Relaxed structures: Na3Bi

Films of Na3Bi with (10-10) faces were cut to different thicknesses. Each has the bulk's composition, and bare surfaces. The in-plane lattice was held at the bulk's, and all atoms relaxed.

Na3Bi (P63/mmc), relaxed in PBEsol (GPAW):
{"group": "P6_3/mmc", "cell": {"a": 5.41, "c": 9.628}, "sites": [["Bi", "2c", "1/3", "2/3", 0.25], ["Na", "2b", 0, 0, 0.25], ["Na", "4f", "1/3", "2/3", 0.5826]]}

Na3Bi (P63/mmc), relaxed in LDA (CP2K):
{"group": "P6_3/mmc", "cell": {"a": 5.32, "c": 9.474}, "sites": [["Bi", "2c", "1/3", "2/3", 0.25], ["Na", "2b", 0, 0, 0.25], ["Na", "4f", "1/3", "2/3", 0.5812]]}

The (10-10) surface of Na3Bi (P63/mmc), 4.7 Å film, relaxed in PBEsol (GPAW):
8
Lattice="5.4104 0 0 0 9.6278 0 0 0 16.1216" pbc="T T F"
Na 0 5.317 6.504
Na 0 9.125 6.504
Bi 0 2.407 7.161
Na 2.705 2.407 8.021
Na 2.705 7.221 8.101
Bi 0 7.221 8.96
Na 0 0.503 9.618
Na 0 4.311 9.618

The (10-10) surface of Na3Bi (P63/mmc), 4.7 Å film, relaxed in LDA (CP2K):
8
Lattice="5.3198 0 0 0 9.4737 0 0 0 16.1216" pbc="T T F"
Na 0 5.199 6.492
Na 0 9.012 6.492
Bi 0 2.368 7.239
Na 2.66 2.368 8.045
Na 2.66 7.105 8.076
Bi 0 7.105 8.883
Na 0 0.462 9.63
Na 0 4.275 9.63

The (10-10) surface of Na3Bi (P63/mmc), 9.4 Å film, relaxed in PBEsol (GPAW):
16
Lattice="5.4104 0 0 0 9.6278 0 0 0 20.8041" pbc="T T F"
Na 0 5.318 6.609
Na 0 9.124 6.609
Bi 0 2.407 6.907
Na 2.705 7.221 7.964
Na 2.705 2.407 8.097
Bi 0 7.221 9.302
Na 0 0.814 9.709
Na 0 4 9.709
Na 2.705 5.628 11.095
Na 2.705 8.814 11.095
Bi 2.705 2.407 11.502
Na 0 7.221 12.707
Na 0 2.407 12.84
Bi 2.705 7.221 13.897
Na 2.705 0.504 14.195
Na 2.705 4.31 14.195

The (10-10) surface of Na3Bi (P63/mmc), 14.0 Å film, relaxed in PBEsol (GPAW):
24
Lattice="5.4104 0 0 0 9.6278 0 0 0 25.4865" pbc="T T F"
Na 0 5.312 6.619
Na 0 9.13 6.619
Bi 0 2.407 6.825
Na 2.705 2.407 8.059
Na 2.705 7.221 8.056
Bi 0 7.221 9.376
Na 0 0.86 9.698
Na 0 3.953 9.698
Na 2.705 5.567 11.169
Na 2.705 8.875 11.169
Bi 2.705 2.407 11.383
Na 0 7.221 12.589
Na 0 2.407 12.897
Bi 2.705 7.221 14.104
Na 2.705 0.753 14.317
Na 2.705 4.061 14.317
Na 0 5.674 15.788
Na 0 8.767 15.788
Bi 0 2.407 16.11
Na 2.705 2.407 17.431
Na 2.705 7.221 17.428
Bi 0 7.221 18.661
Na 0 0.498 18.867
Na 0 4.316 18.867

The (10-10) surface of Na3Bi (P63/mmc), 14.0 Å film, relaxed in LDA (CP2K):
24
Lattice="5.3198 0 0 0 9.4737 0 0 0 25.4865" pbc="T T F"
Na 0 5.214 6.642
Na 0 8.997 6.642
Bi 0 2.368 6.91
Na 2.66 2.368 8.094
Na 2.66 7.105 8.149
Bi 0 7.105 9.425
Na 0 0.832 9.729
Na 0 3.905 9.729
Na 2.66 5.462 11.202
Na 2.66 8.749 11.202
Bi 2.66 2.368 11.385
Na 0 7.105 12.615
Na 0 2.368 12.871
Bi 2.66 7.105 14.102
Na 2.66 0.725 14.284
Na 2.66 4.012 14.284
Na 0 5.568 15.757
Na 0 8.642 15.757
Bi 0 2.368 16.062
Na 2.66 2.368 17.337
Na 2.66 7.105 17.393
Bi 0 7.105 18.577
Na 0 0.477 18.844
Na 0 4.26 18.844
